Trigonal AgSb2AlTe5 from first principles

The starting structure is that of Ge2Sb2Te5 (P-3m1), with Ge replaced by equal parts of Ag and Al in one ordered arrangement.

How was it computed?
r2SCAN+rVV10: meta-GGA DFT (VASP), gave the structure

Computing times, on virtual CPUs of a shared Intel Xeon server
Method | k-points | One run
r2SCAN+rVV10 (VASP) | 9×9×2 | 5 min on 2 CPUs
TPSS (VASP) | 9×9×2 | 8.3 min on 1 CPU
HSEsol (VASP) | 5×5×1 | 2.3 min on 8 CPUs
One run is the wall time to compute the 9-atom cell from scratch, at fixed geometry with those k-points, plus any analysis of its bands, orbitals and charges, which differs between methods.

The density of states is a broadened average over interpolated bands, and can be 20% or more from the value at the Fermi level itself.

Where are the atoms?
data_AgSb2AlTe5
_symmetry_space_group_name_H-M 'P3m1'
_symmetry_Int_Tables_number 156
_cell_length_a 4.196
_cell_length_b 4.196
_cell_length_c 17.026
_cell_angle_alpha 90
_cell_angle_beta 90
_cell_angle_gamma 120
loop_
_atom_site_label
_atom_site_fract_x
_atom_site_fract_y
_atom_site_fract_z
Al1 0.6667 0.3333 0.9056
Ag1 0.3333 0.6667 0.1024
Sb1 0 0 0.3093
Sb2 0 0 0.6851
Te1 0 0 0.9931
Te2 0.6667 0.3333 0.1957
Te3 0.3333 0.6667 0.8115
Te4 0.3333 0.6667 0.413
Te5 0.6667 0.3333 0.5843

What does the calculation predict?
Property | r2SCAN+rVV10
Formation energy (eV/atom) | −0.182
Volume per atom (Å³) | 28.84
Density of states at E_F (states/eV per atom) | 0.19

It has no band gap in r2SCAN+rVV10.